Relaxed structures: Hg2SSe

Biaxial strain was applied to Hg2SSe in the (001) plane. Positive strain is tensile. The atoms and the rest of the lattice relaxed, so that the only stress is the imposed one.

Hg2SSe (P-4m2), -0.5% biaxial strain in the (001) plane, relaxed in PBE (VASP):
{"group": "P-4m2", "cell": {"a": 4.315, "c": 6.186}, "sites": [["Hg", "2g", 0, 0.5, 0.2618], ["S", "1d", 0, 0, 0.5], ["Se", "1b", 0.5, 0.5, 0]]}

Hg2SSe (P-4m2), +0.5% biaxial strain in the (001) plane, relaxed in PBE (VASP):
{"group": "P-4m2", "cell": {"a": 4.359, "c": 6.097}, "sites": [["Hg", "2g", 0, 0.5, 0.2619], ["S", "1d", 0, 0, 0.5], ["Se", "1b", 0.5, 0.5, 0]]}

Hg2SSe (P-4m2), +1% biaxial strain in the (001) plane, relaxed in PBE (VASP):
{"group": "P-4m2", "cell": {"a": 4.381, "c": 6.051}, "sites": [["Hg", "2g", 0, 0.5, 0.262], ["S", "1d", 0, 0, 0.5], ["Se", "1b", 0.5, 0.5, 0]]}

Hg2SSe (P-4m2), +1% biaxial strain in the (001) plane, other dimensions held, relaxed in PBE (VASP):
{"group": "P-4m2", "cell": {"a": 4.381, "c": 6.142}, "sites": [["Hg", "2g", 0, 0.5, 0.2617], ["S", "1d", 0, 0, 0.5], ["Se", "1b", 0.5, 0.5, 0]]}
